Relaxed structures: NiGe

Films of NiGe with (100) faces were cut to different thicknesses. Each has the bulk's composition, and bare surfaces. The in-plane lattice was held at the bulk's, and all atoms relaxed.

The (100) surface of NiGe (Pnma), 5.3 Å film, relaxed in PBEsol (VASP):
8
Lattice="3.439 0 0 0 5.7363 0 0 0 17.6709" pbc="T T F"
Ge 2.579 4.04 6.491
Ni 2.579 0.605 7.624
Ni 0.86 4.654 7.879
Ge 0.86 2.174 8.023
Ge 2.579 5.042 9.648
Ni 2.579 1.785 9.792
Ni 0.86 3.473 10.046
Ge 0.86 1.172 11.179

The (100) surface of NiGe (Pnma), 8.0 Å film, relaxed in PBEsol (VASP):
12
Lattice="3.439 0 0 0 5.7363 0 0 0 20.3311" pbc="T T F"
Ge 2.579 3.446 6.572
Ni 2.579 1.116 7.492
Ni 0.86 4.753 7.586
Ge 0.86 2.359 8.415
Ge 2.579 5.24 9.176
Ni 2.579 1.833 10.13
Ni 0.86 3.903 10.201
Ge 0.86 0.496 11.155
Ge 2.579 3.378 11.916
Ni 2.579 0.983 12.745
Ni 0.86 4.62 12.84
Ge 0.86 2.29 13.759

The (100) surface of NiGe (Pnma), 10.6 Å film, relaxed in PBEsol (VASP):
16
Lattice="3.439 0 0 0 5.7363 0 0 0 22.9914" pbc="T T F"
Ge 2.579 3.428 6.563
Ni 2.579 1.106 7.527
Ni 0.86 4.742 7.571
Ge 0.86 2.35 8.425
Ge 2.579 5.198 9.167
Ni 2.579 1.774 10.118
Ni 0.86 3.883 10.227
Ge 0.86 0.465 11.14
Ge 2.579 3.333 11.852
Ni 2.579 1.015 12.765
Ni 0.86 4.643 12.873
Ge 0.86 2.33 13.824
Ge 2.579 5.218 14.567
Ni 2.579 1.874 15.421
Ni 0.86 3.974 15.464
Ge 0.86 0.56 16.428
